Orthorhombic MgZnCl4 from first principles

This crystal was modelled from MgZnF4 (Cmmm; itself made from MgF2 by substitution) by replacing F by Cl.

How was it computed?
The geometry is from PBE (VASP, 520 eV cutoff) under symmetry constraints. Single-point runs followed with the hybrid HSE06@PBE (GPAW). Values from the machine-learned potential SevenNet-l3i5 follow a separate relaxation.

Where are the atoms?
The crystal is orthorhombic (Cmmm). Its primitive cell in extended XYZ format, in Å:
6
Lattice="4.2646 -4.2931 0 4.2646 4.2931 0 0 0 3.652" pbc="T T T"
Cl 4.265 1.665 0
Cl 6.907 0 1.826
Cl 4.265 -1.665 0
Cl 1.623 0 1.826
Mg 4.265 0 1.826
Zn 0 0 0

Mg has 6 Cl at 2.47 to 2.64 Å; Zn has 6 Cl at 2.44 to 2.63 Å.

What does the calculation predict?
Band gap (eV): PBE gives 3.30, HSE06@PBE gives 4.71
Formation energy (eV/atom): PBE gives −1.443, SevenNet-l3i5 gives −1.454
Volume per atom (Å³): PBE gives 22.29, SevenNet-l3i5 gives 22.29
Harmonic-mean electron mass (m_e): PBE gives 0.385
Harmonic-mean hole mass (m_e): PBE gives 1.60
Mean electronic permittivity: PBE gives 3.39

In PBE the gap is direct; the valence edge is mainly Cl p; the conduction edge is mainly Zn s and Cl s. Local-orbital RPBE in the program SIESTA disagrees on the volume per atom, giving 24.09 Å³.

What is known of its stability?
At 0 K, PBE finds it unstable against strain, though PBE in the program GPAW finds no imaginary vibration at the zone centre.

Computing times, on virtual CPUs of a shared server
Method | k-points | One run
PBE (VASP) | 4×4×6 | not given
r2SCAN (Quantum ESPRESSO) | 4×4×6 | 5.7 min on 2 CPUs
HSE06@PBE (GPAW) | 3×3×4 | not given
SevenNet-l3i5 | n/a | under 1 s on 1 CPU
One run is the wall time to compute the 6-atom cell from scratch, at fixed geometry with those k-points, plus any analysis of its bands, orbitals and charges, which differs between methods.